Relaxed structures: MnFe6Ga6

One point defect at a time was put into MnFe6Ga6: Fe vacancy (site 2 of 2); Ga vacancy (10-fold site). The perfect cell has 26 atoms. Its lattice was held, and the atoms relaxed.

A neutral Fe vacancy (site 2 of 2) in MnFe6Ga6 (Immm), 26-atom cell, spin-polarized, relaxed in r2SCAN:
25
Lattice="2.4756 4.2084 -4.2768 2.4756 4.2084 4.2768 7.4269 -4.2084 -4.2768" pbc="T T T"
Fe 8.666 2.111 -6.402
Ga 9.91 0.047 -5.668
Ga 7.423 1.596 -4.276
Fe 4.936 2.136 -4.28
Fe 9.889 2.149 -4.275
Ga 7.477 -1.618 -4.205
Ga 4.95 0.011 -2.879
Ga 9.91 4.203 -2.823
Ga 4.93 4.252 -2.803
Fe 3.713 -2.104 -2.138
Fe 1.238 2.104 -2.138
Fe 3.706 2.145 -2.134
Fe 6.189 2.104 -2.138
Fe 8.672 2.064 -2.143
Ga 2.468 0.006 -1.454
Ga 7.448 -0.044 -1.473
Ga 7.428 4.198 -1.398
Ga 4.901 5.826 -0.072
Mn 0 0 0
Mn 4.951 0 0
Fe 2.489 2.059 -0.002
Fe 7.442 2.072 0.003
Ga 4.955 2.612 -0.001
Ga 2.468 4.162 1.392
Fe 3.712 2.098 2.125

A neutral Fe vacancy (site 2 of 2) in MnFe6Ga6 (Immm), 26-atom cell, spin-polarized, relaxed in PBEsol:
25
Lattice="2.445 4.1227 -4.2318 2.445 4.1227 4.2318 7.3349 -4.1227 -4.2318" pbc="T T T"
Fe 8.54 2.069 -6.316
Ga 9.791 0.064 -5.635
Ga 7.319 1.538 -4.219
Fe 4.876 2.086 -4.226
Fe 9.751 2.09 -4.223
Ga 7.39 -1.583 -4.144
Ga 4.885 0.009 -2.835
Ga 9.789 4.119 -2.807
Ga 4.86 4.179 -2.8
Fe 3.667 -2.061 -2.116
Fe 8.574 2.008 -2.112
Fe 1.222 2.061 -2.116
Fe 3.651 2.114 -2.12
Fe 6.112 2.061 -2.116
Ga 7.365 -0.057 -1.431
Ga 2.436 0.004 -1.425
Ga 7.34 4.113 -1.397
Ga 4.834 5.705 -0.088
Mn 0 0 0
Mn 4.89 0 0
Fe 2.474 2.033 -0.009
Fe 7.349 2.037 -0.006
Ga 4.906 2.584 -0.012
Ga 2.434 4.059 1.403
Fe 3.685 2.053 2.085

A neutral Ga vacancy (10-fold site) in MnFe6Ga6 (Immm), 26-atom cell, spin-polarized, relaxed in r2SCAN:
25
Lattice="2.4756 4.2084 -4.2768 2.4756 4.2084 4.2768 7.4269 -4.2084 -4.2768" pbc="T T T"
Mn 9.888 0.005 -5.789
Ga 7.407 -2.12 -4.381
Ga 7.436 1.608 -4.417
Fe 4.965 2.118 -4.38
Fe 9.869 2.191 -4.386
Mn 7.414 4.215 -4.219
Ga 4.936 0.005 -2.96
Ga 9.887 0.006 -3.049
Ga 4.808 4.203 -2.895
Ga 10.016 4.225 -2.894
Fe 6.186 2.129 -2.264
Fe 8.638 2.14 -2.268
Fe 6.178 -2.034 -2.227
Fe 8.645 -2.039 -2.241
Fe 3.695 2.045 -2.227
Ga 2.433 -0.038 -1.549
Ga 7.44 0.049 -1.549
Ga 7.412 4.214 -1.454
Fe 2.479 2.028 -0.11
Fe 7.382 2.101 -0.103
Ga 4.911 2.613 -0.141
Ga 4.941 6.339 -0.104
Fe 3.71 2.079 2.009
Fe 6.161 2.09 2.013
Fe 3.703 6.258 2.036

A neutral Ga vacancy (10-fold site) in MnFe6Ga6 (Immm), 26-atom cell, spin-polarized, relaxed in PBEsol:
25
Lattice="2.445 4.1227 -4.2318 2.445 4.1227 4.2318 7.3349 -4.1227 -4.2318" pbc="T T T"
Mn 9.765 0.006 -5.711
Ga 7.34 1.556 -4.373
Ga 7.307 -2.061 -4.345
Fe 4.907 2.07 -4.333
Fe 9.754 2.129 -4.347
Mn 7.329 4.129 -4.146
Ga 9.765 0.006 -3.026
Ga 4.874 0.005 -2.901
Ga 4.726 4.119 -2.872
Ga 9.916 4.137 -2.87
Fe 8.529 2.101 -2.256
Fe 6.112 -2.01 -2.202
Fe 8.524 -2.022 -2.215
Fe 3.637 2.021 -2.203
Fe 6.11 2.088 -2.243
Ga 2.39 -0.034 -1.523
Ga 7.361 0.045 -1.525
Ga 7.319 4.128 -1.446
Fe 2.439 2.006 -0.116
Fe 7.286 2.062 -0.101
Ga 4.853 2.579 -0.142
Ga 4.887 6.195 -0.114
Fe 3.666 2.033 1.976
Fe 6.084 2.045 1.989
Fe 3.67 6.156 2.018
